Relaxed structures: Bi2S3

In Bi2S3, every Bi atom was replaced by As, Y, In or Sb. Each began in the structure of Bi2S3, and the atoms and the lattice relaxed within its symmetry.

Bi2S3 (P21/m), relaxed in PBEsol (GPAW):
{"group": "P2_1/m", "cell": {"a": 7.225, "b": 3.998, "c": 9.732, "beta": 91.83}, "sites": [["Bi", "2e", 0.1061, 0.25, 0.8558], ["Bi", "2e", 0.253, 0.75, 0.4986], ["S", "2e", 0.0477, 0.25, 0.3345], ["S", "2e", 0.225, 0.75, 0.0276], ["S", "2e", 0.4085, 0.25, 0.6541]]}

Bi2S3 (P21/m), relaxed in SOGGA (VASP):
{"group": "P2_1/m", "cell": {"a": 7.185, "b": 3.977, "c": 9.68, "beta": 91.84}, "sites": [["Bi", "2e", 0.1066, 0.25, 0.8561], ["Bi", "2e", 0.2529, 0.75, 0.4989], ["S", "2e", 0.0489, 0.25, 0.3341], ["S", "2e", 0.2264, 0.75, 0.0284], ["S", "2e", 0.4096, 0.25, 0.6553]]}

As2S3 (P21/m), relaxed in PBEsol (GPAW):
{"group": "P2_1/m", "cell": {"a": 6.599, "b": 3.579, "c": 9.039, "beta": 90.5}, "sites": [["As", "2e", 0.0844, 0.75, 0.1481], ["As", "2e", 0.2437, 0.25, 0.4716], ["S", "2e", 0.0627, 0.75, 0.6664], ["S", "2e", 0.2303, 0.25, 0.9939], ["S", "2e", 0.4027, 0.75, 0.3314]]}

As2S3 (P21/m), relaxed in SOGGA (VASP):
{"group": "P2_1/m", "cell": {"a": 6.498, "b": 3.556, "c": 8.982, "beta": 90.67}, "sites": [["As", "2e", 0.0844, 0.75, 0.1489], ["As", "2e", 0.2439, 0.25, 0.4726], ["S", "2e", 0.0674, 0.75, 0.6665], ["S", "2e", 0.2339, 0.25, 0.9961], ["S", "2e", 0.4047, 0.75, 0.3305]]}

Y2S3 (P21/m), relaxed in PBEsol (GPAW):
{"group": "P2_1/m", "cell": {"a": 7.345, "b": 3.99, "c": 8.183, "beta": 95.16}, "sites": [["S", "2e", 0.0022, 0.75, 0.6648], ["S", "2e", 0.216, 0.75, 0.0806], ["S", "2e", 0.3905, 0.25, 0.6343], ["Y", "2e", 0.1537, 0.25, 0.8657], ["Y", "2e", 0.2542, 0.75, 0.4307]]}

Y2S3 (P21/m), relaxed in SOGGA (VASP):
{"group": "P2_1/m", "cell": {"a": 7.334, "b": 3.975, "c": 8.162, "beta": 95.24}, "sites": [["S", "2e", 0.0028, 0.75, 0.6645], ["S", "2e", 0.2159, 0.75, 0.0813], ["S", "2e", 0.3904, 0.25, 0.6346], ["Y", "2e", 0.1536, 0.25, 0.8655], ["Y", "2e", 0.2544, 0.75, 0.4307]]}

In2S3 (P21/m), relaxed in PBEsol (GPAW):
{"group": "P2_1/m", "cell": {"a": 6.515, "b": 3.837, "c": 9.249, "beta": 95.64}, "sites": [["In", "2e", 0.1302, 0.75, 0.1339], ["In", "2e", 0.2336, 0.25, 0.5177], ["S", "2e", 0.0886, 0.75, 0.6694], ["S", "2e", 0.2404, 0.25, 0.9848], ["S", "2e", 0.3776, 0.75, 0.3612]]}

In2S3 (P21/m), relaxed in SOGGA (VASP):
{"group": "P2_1/m", "cell": {"a": 6.499, "b": 3.819, "c": 9.204, "beta": 95.2}, "sites": [["In", "2e", 0.128, 0.75, 0.1342], ["In", "2e", 0.2339, 0.25, 0.5174], ["S", "2e", 0.0867, 0.75, 0.6704], ["S", "2e", 0.2417, 0.25, 0.9844], ["S", "2e", 0.3789, 0.75, 0.3606]]}

Sb2S3 (P21/m), relaxed in PBEsol (GPAW):
{"group": "P2_1/m", "cell": {"a": 7.779, "b": 3.833, "c": 8.961, "beta": 99.31}, "sites": [["S", "2e", 0.0197, 0.75, 0.6637], ["S", "2e", 0.1785, 0.75, 0.094], ["S", "2e", 0.415, 0.25, 0.6468], ["Sb", "2e", 0.1311, 0.25, 0.8749], ["Sb", "2e", 0.2585, 0.75, 0.4911]]}

Sb2S3 (P21/m), relaxed in SOGGA (VASP):
{"group": "P2_1/m", "cell": {"a": 7.734, "b": 3.817, "c": 8.883, "beta": 99.29}, "sites": [["S", "2e", 0.0185, 0.75, 0.6623], ["S", "2e", 0.1796, 0.75, 0.0948], ["S", "2e", 0.4143, 0.25, 0.6466], ["Sb", "2e", 0.1321, 0.25, 0.8741], ["Sb", "2e", 0.2585, 0.75, 0.4869]]}

Sb2S3 (P21/m), relaxed in r2SCAN (VASP):
{"group": "P2_1/m", "cell": {"a": 8.186, "b": 3.826, "c": 9.233, "beta": 99.9}, "sites": [["S", "2e", 0.0334, 0.75, 0.6697], ["S", "2e", 0.1643, 0.75, 0.0966], ["S", "2e", 0.4164, 0.25, 0.6505], ["Sb", "2e", 0.1304, 0.25, 0.8817], ["Sb", "2e", 0.2581, 0.75, 0.5109]]}

Y2S3 (P21/m), held on the lattice of Bi2S3, relaxed in PBEsol (GPAW):
{"group": "P2_1/m", "cell": {"a": 7.225, "b": 3.998, "c": 9.732, "beta": 91.83}, "sites": [["S", "2e", 0.0457, 0.25, 0.343], ["S", "2e", 0.2077, 0.75, 0.0083], ["S", "2e", 0.3952, 0.25, 0.638], ["Y", "2e", 0.1038, 0.25, 0.8508], ["Y", "2e", 0.2573, 0.75, 0.4801]]}

Y2S3 (P21/m), held on the lattice of Bi2S3, relaxed in SOGGA (VASP):
{"group": "P2_1/m", "cell": {"a": 7.182, "b": 3.976, "c": 9.686, "beta": 91.73}, "sites": [["S", "2e", 0.0458, 0.25, 0.3422], ["S", "2e", 0.2094, 0.75, 0.0101], ["S", "2e", 0.3954, 0.25, 0.639], ["Y", "2e", 0.1057, 0.25, 0.851], ["Y", "2e", 0.2569, 0.75, 0.4795]]}
